Trigonal BaSr4Ta4O15 from first principles

This crystal was modelled from Ba5Ta4O15 (P-3m1) by replacing 80% of the Ba by Sr in an ordered pattern.

The geometry is from HSE06 (VASP, 520 eV cutoff) under symmetry constraints. Values from r2SCAN (VASP) follow a separate relaxation.

Computing times, on virtual CPUs of a shared AMD EPYC server
Method | k-points | One run
HSE06 (VASP) | 2×2×1 | 5.8 min on 16 CPUs
r2SCAN (VASP) | 5×5×2 | 4.1 min on 8 CPUs
One run is the wall time to compute the 24-atom cell from scratch, at fixed geometry with those k-points, plus any analysis of its bands, orbitals and charges, which differs between methods. Semilocal runs correct the energies, forces and stresses of HSE06 (VASP) for a coarse k-mesh, and a single run's time leaves them out.

A machine-learned potential finds that this structure, once disturbed, distorts and gains at least 8 meV per atom. The HSE06 k-mesh is coarse, which can put its gap about 0.1 eV off.

data_BaSr4Ta4O15
_symmetry_space_group_name_H-M 'P3m1'
_symmetry_Int_Tables_number 156
_cell_length_a 5.685
_cell_length_b 5.685
_cell_length_c 11.667
_cell_angle_alpha 90
_cell_angle_beta 90
_cell_angle_gamma 120
loop_
_atom_site_label
_atom_site_fract_x
_atom_site_fract_y
_atom_site_fract_z
O1 0.5002 0.0005 0.9988
O2 0.1671 0.3343 0.3851
O3 0.3345 0.1673 0.6134
O4 0.1656 0.3312 0.8094
O5 0.3307 0.1653 0.1885
Sr1 0 0 0
Sr2 0.3333 0.6667 0.2222
Sr3 0.6667 0.3333 0.7805
Ba1 0.3333 0.6667 0.5676
Sr4 0.6667 0.3333 0.4438
Ta1 0 0 0.3124
Ta2 0 0 0.6873
Ta3 0.3333 0.6667 0.8975
Ta4 0.6667 0.3333 0.1031

Property | HSE06 | r2SCAN
Band gap (eV) | 4.53 | 3.51
Formation energy (eV/atom) | −3.160 | −3.347
Volume per atom (Å³) | 13.61 | 13.66
Harmonic-mean electron mass (m_e) | n/a | 0.857

In HSE06 the gap is nearly direct; the conduction edge is mainly Ta d.

The measured lattice constant a is 5.69 Å (Jawahar, 2002; on samples of about this composition whose sites are disordered), while HSE06 gives 5.685 Å for the parent's cell size. The measured lattice constant c is 11.64 Å (Jawahar, 2002; on samples of about this composition whose sites are disordered), while HSE06 gives 11.667 Å for the parent's cell size.

At 0 K, the machine-learned potential SevenNet-l3i5 finds it unstable, with imaginary vibration at the zone centre (down to 131i cm⁻¹).